Relaxed structures: HgZn4S5

A uniaxial stress strained HgZn4S5 along [1-100]. Positive strain is tensile. Indices refer to the conventional cell of the ordered crystal (R3m). The atoms and the rest of the lattice relaxed, so that the only stress is the imposed one.

HgZn4S5 (R3m), -1% uniaxial strain along [1-100], relaxed in PBEsol (VASP):
{"group": "Cm", "cell": {"a": 6.598, "b": 3.864, "c": 16.057, "beta": 97.51}, "sites": [["Hg", "2a", 0.0047, 0, 0.0067], ["S", "2a", 0.0532, 0, 0.1634], ["S", "2a", 0.1448, 0.5, 0.9337], ["S", "2a", 0.2465, 0, 0.7419], ["S", "2a", 0.3489, 0.5, 0.549], ["S", "2a", 0.4512, 0, 0.356], ["Zn", "2a", 0.0967, 0.5, 0.789], ["Zn", "2a", 0.1992, 0, 0.5964], ["Zn", "2a", 0.3014, 0.5, 0.4035], ["Zn", "2a", 0.4033, 0, 0.2104]]}

HgZn4S5 (R3m), -0.5% uniaxial strain along [1-100], relaxed in PBEsol (VASP):
{"group": "Cm", "cell": {"a": 6.632, "b": 3.856, "c": 16.05, "beta": 97.74}, "sites": [["Hg", "2a", 0.0033, 0, 0.0065], ["S", "2a", 0.054, 0, 0.1635], ["S", "2a", 0.1447, 0.5, 0.9338], ["S", "2a", 0.2469, 0, 0.742], ["S", "2a", 0.3493, 0.5, 0.5491], ["S", "2a", 0.4517, 0, 0.3561], ["Zn", "2a", 0.0964, 0.5, 0.789], ["Zn", "2a", 0.1989, 0, 0.5963], ["Zn", "2a", 0.3013, 0.5, 0.4034], ["Zn", "2a", 0.4035, 0, 0.2103]]}

HgZn4S5 (R3m), +0.5% uniaxial strain along [1-100], relaxed in PBEsol (VASP):
{"group": "Cm", "cell": {"a": 6.698, "b": 3.84, "c": 16.034, "beta": 98.18}, "sites": [["Hg", "2a", 0.4993, 0.5, 0.9938], ["S", "2a", 0.0474, 0.5, 0.6437], ["S", "2a", 0.1499, 0, 0.4507], ["S", "2a", 0.2522, 0.5, 0.2577], ["S", "2a", 0.3556, 0, 0.066], ["S", "2a", 0.4448, 0.5, 0.8364], ["Zn", "2a", 0.0965, 0.5, 0.7899], ["Zn", "2a", 0.1989, 0, 0.5968], ["Zn", "2a", 0.3015, 0.5, 0.4038], ["Zn", "2a", 0.4039, 0, 0.2112]]}

HgZn4S5 (R3m), +1% uniaxial strain along [1-100], relaxed in PBEsol (VASP):
{"group": "Cm", "cell": {"a": 6.732, "b": 3.832, "c": 16.026, "beta": 98.39}, "sites": [["Hg", "2a", 0.0006, 0, 0.994], ["S", "2a", 0.0469, 0.5, 0.6436], ["S", "2a", 0.1494, 0, 0.4506], ["S", "2a", 0.2518, 0.5, 0.2576], ["S", "2a", 0.3557, 0, 0.0658], ["S", "2a", 0.4443, 0.5, 0.8363], ["Zn", "2a", 0.0965, 0.5, 0.79], ["Zn", "2a", 0.1991, 0, 0.5968], ["Zn", "2a", 0.3016, 0.5, 0.4039], ["Zn", "2a", 0.404, 0, 0.2112]]}

HgZn4S5 (R3m), +1% uniaxial strain along [1-100], other dimensions held, relaxed in PBEsol (VASP):
{"group": "Cm", "cell": {"a": 6.732, "b": 3.848, "c": 16.045, "beta": 98.04}, "sites": [["Hg", "2a", 0.0005, 0, 0.9941], ["S", "2a", 0.0469, 0.5, 0.6437], ["S", "2a", 0.1496, 0, 0.4507], ["S", "2a", 0.2521, 0.5, 0.2576], ["S", "2a", 0.3555, 0, 0.0657], ["S", "2a", 0.4441, 0.5, 0.8364], ["Zn", "2a", 0.0963, 0.5, 0.7901], ["Zn", "2a", 0.199, 0, 0.5968], ["Zn", "2a", 0.3017, 0.5, 0.4038], ["Zn", "2a", 0.4043, 0, 0.2111]]}
